Trigonal SnPb4Ge5 from first principles

This crystal was derived from SnSi4Ge5 (R3m; itself made from SiGe by substitution) by replacing Si by Pb.

Structure relaxed by r2SCAN in our DFT code. Relaxed separately: PBEsol (our DFT code) and the machine-learned potential PET-MAD-S 1.6.

Computing times, on virtual CPUs of a shared AMD EPYC server
Method | k-points | One run
r2SCAN (our DFT code) | 9×9×9 | 3 min on 2 CPUs
PBEsol (our DFT code) | 9×9×9 | 3.7 min on 1 CPU
MS-B86bl (VASP) | 9×9×9 | not given
r2SCAN+rVV10 (VASP) | 9×9×9 | not given
HSE06 (our DFT code) | 9×9×9 | 3 min on 16 CPUs
HSE06 (VASP) | 5×5×5 | not given
PET-MAD-S 1.6 | n/a | under 1 s on 1 CPU
One run is the wall time to compute the 10-atom cell from scratch, at fixed geometry with those k-points, plus any analysis of its bands, orbitals and charges, which differs between methods.

The density of states is a broadened average over interpolated bands, and can be 20% or more from the value at the Fermi level itself.

Property | Method and value
Formation energy (eV/atom) | r2SCAN gives 0.191, PBEsol gives 0.237, PET-MAD-S 1.6 gives 0.194
Volume per atom (Å³) | r2SCAN gives 31.31, PBEsol gives 31.03, PET-MAD-S 1.6 gives 31.62
Bulk modulus (GPa) | PET-MAD-S 1.6 gives 46
Density of states at E_F (states/eV per atom) | r2SCAN gives 0.12, PBEsol gives 0.14

It has no band gap in r2SCAN, and the states at the Fermi level are mainly Ge p and Pb p. It has none in HSE06 either.

At 0 K, r2SCAN finds no imaginary vibration at the zone centre. In r2SCAN it is unstable against its elements.

The crystal is trigonal (R3m). Its primitive cell in JSON:
{"lattice_angstrom": [[2.2283, 3.8596, 0.0], [-2.2283, 3.8596, 0.0], [0.0, -2.5731, 18.2027]], "species": ["Pb", "Pb", "Pb", "Pb", "Ge", "Ge", "Ge", "Ge", "Ge", "Sn"], "fractional": [[0.0004, 0.0004, 0.0012], [0.5997, 0.5997, 0.7991], [0.1991, 0.1991, 0.5973], [0.4009, 0.4009, 0.2027], [0.6499, 0.6499, 0.9498], [0.2493, 0.2493, 0.7479], [0.8487, 0.8487, 0.5462], [0.4514, 0.4514, 0.3541], [0.0506, 0.0506, 0.1518], [0.8, 0.8, 0.3999]]}